LiNi2F6 (P42nm)

The starting structure is that of LiMn2F6 (P21/c), with Mn replaced by Ni.

Method
VASP relaxed the atoms and the lattice in PBE+U, with PBE PAW potentials (Li_sv, F, Ni_pv), a 520 eV cutoff, Gaussian smearing of 0.05 eV, U = 6.2 eV on Ni d and 5×5×5 k-points along the computed cell's own vectors. r2SCAN was run once at that geometry, with no U, from the same starting spins. The spins are collinear and spin–orbit coupling is left out, so no moment has an orbital part. An atom's moment is the part within a sphere round it, so the atoms' moments needn't add up to the cell's. In a test, such moments on V to Ni lay typically 0.2 to 0.4 μB from measured ordered moments. In a test, a search of spin orders like the one below ended with antiparallel spins for three in four known antiferromagnets, and with parallel ones for seven in eight ferromagnets.

Computing times, on virtual CPUs of a shared Intel Xeon server
Method | k-points | Work | Runs | Total CPU time
PBE+U (VASP) | 5×5×5 | 1 cell of 18 atoms, relaxed | 23 | 23 h
r2SCAN (VASP) | 5×5×5 | 1 cell of 18 atoms, fixed geometry | 1 | 6.2 h
A total includes any relaxation, mostly from another method's geometry, and further runs for band edges, spin states, other properties or references, whose cells and meshes can differ.

The PBE+U formation energy is against the pure elements, each relaxed by the same method but with no U on Ni. It includes the fitted corrections of Wang et al. (2021) that the Materials Project uses: −0.462 eV for each F and −2.541 eV for each Ni. In a test on known compounds, such values lay typically 0.05 eV per atom from measured enthalpies, and over 0.18 in one case of ten. It doesn't show whether the crystal is stable against other compounds.

Results
Property | Method and value
Net spin moment of the 18-atom cell | PBE+U gives 10.00 μB, r2SCAN gives 10.00 μB
Formation energy | PBE+U gives −2.359 eV/atom
Volume | PBE+U gives 10.89 Å³ per atom

In PBE+U the state given has parallel spins, and a gap at the computed k-points. Its spins started with sizes of 3 μB on Ni. The crystal was first relaxed from a start with parallel spins, and two other patterns of signs were then tried at that geometry. The first state was taken further. The nearest other had antiparallel spins that cancel, and lay 14 meV per atom of Ni above it. An order that wasn't tried may lie lower. The same was done from low starting moments on Ni, which ended 20 meV per atom higher, with up to 1.6 μB on Ni. While the symmetry was kept, the lowest of these states had partly filled d levels and no gap. So it was relaxed again with no symmetry, which lets the d orbitals fill otherwise. That lowered it by 43 meV per atom, and gave the structure and values here. The orders weren't compared again. Any distortions of under 0.02 Å were then averaged out. The crystal started in the space group P21/c and ended in P42nm. That change may belong to this one state at 0 K, and need not be seen in a sample.

Structure
The crystal is tetragonal (P42nm). Its 18-atom cell in POSCAR format:
LiNi2F6
1.0
4.6391 0 -0.0685
0 4.6396 0
-4.5046 0 9.172
Li F Ni
2 12 4
Direct
0.0003 0.9976 0.0001
0.0003 0.4976 0.5001
0.6841 0.6899 0.9916
0.9794 0.1905 0.1721
0.3651 0.8048 0.1721
0.0418 0.7067 0.3325
0.6236 0.2885 0.3325
0.2995 0.19 0.4916
0.6841 0.8053 0.4916
0.3651 0.6905 0.6721
0.9794 0.3048 0.6721
0.6236 0.2067 0.8325
0.0418 0.7885 0.8325
0.2995 0.3053 0.9916
0.6673 0.4976 0.1672
0.3319 0.9976 0.3317
0.6673 0.9976 0.6672
0.3319 0.4976 0.8317

Spin moments in μB, in the same order of atoms:
PBE+U: 0.00 0.00 0.13 0.11 0.11 0.13 0.13 0.13 0.13 0.11 0.11 0.13 0.13 0.13 1.86 2.34 1.86 2.34
r2SCAN: 0.00 0.00 0.16 0.15 0.15 0.14 0.14 0.16 0.16 0.15 0.15 0.14 0.14 0.16 1.97 2.08 1.97 2.08